Trigonal Ga4B3As7 from first principles

The starting structure is that of GaAs (F-43m), with 3/7 of the Ga replaced by B in one ordered arrangement.

Structure relaxed by r2SCAN in our DFT code. Also run on that structure: the hybrid HSE06 (our DFT code).

Computing times, on virtual CPUs of a shared AMD EPYC server
Method | k-points | One run
r2SCAN (our DFT code) | 7×7×7 | 4.7 min on 1 CPU
MS1 (VASP) | 7×7×7 | not given
r2SCAN+D3(BJ)-ATM (our DFT code) | 7×7×7 | 2.8 min on 1 CPU
B3PW91 (VASP) | 4×4×4 | not given
HSE06 (our DFT code) | 7×7×7 | 1.8 min on 16 CPUs
One run is the wall time to compute the 14-atom cell from scratch, at fixed geometry with those k-points, plus any analysis of its bands, orbitals and charges, which differs between methods.

For the thermal conductivity, force constants were fitted to randomly displaced supercells, with k-meshes of their own, for the phonons' Boltzmann equation with three-phonon, four-phonon and isotope scattering. The crystal is perfect, ordered and at its 0 K volume, and conduction and scattering by electrons are left out. With r2SCAN or PBEsol, half of about 90 measured crystals came within a fifth and nine in ten within a factor of 2, not counting the softest and most anharmonic, for which no value is given. A random alloy can conduct several times less than an ordered one, and tens of times less if its masses differ widely. A learned potential lacks long-range dipole forces, and is typically 10 to 25% from DFT.

data_Ga4B3As7
_symmetry_space_group_name_H-M 'R3m'
_symmetry_Int_Tables_number 160
_cell_length_a 3.745
_cell_length_b 3.745
_cell_length_c 65.025
_cell_angle_alpha 90
_cell_angle_beta 90
_cell_angle_gamma 120
loop_
_atom_site_label
_atom_site_fract_x
_atom_site_fract_y
_atom_site_fract_z
B1 0 0 0.5694
B2 0 0 0.1422
B3 0 0 0.715
Ga1 0 0 0.002
Ga2 0 0 0.2835
Ga3 0 0 0.8563
Ga4 0 0 0.4291
As1 0 0 0.9648
As2 0 0 0.246
As3 0 0 0.5376
As4 0 0 0.8188
As5 0 0 0.1104
As6 0 0 0.3917
As7 0 0 0.6832

Method | Band gap (eV) | Formation energy (eV/atom) | Volume per atom (Å³) | Mean lattice thermal conductivity at 300 K (W/(m K))
r2SCAN | 0.46 | −0.093 | 18.80 | 30.7
HSE06 | 0.91 | n/a | n/a | n/a

In r2SCAN the gap is direct; the valence edge is mainly As p; the conduction edge is mainly B s and As s. The hybrid B3PW91 in the program VASP disagrees on the band gap, giving 1.39 eV. PBEsol in our DFT code disagrees on the band gap, giving 0.20 eV.

At 0 K, r2SCAN finds no imaginary vibration at the zone centre.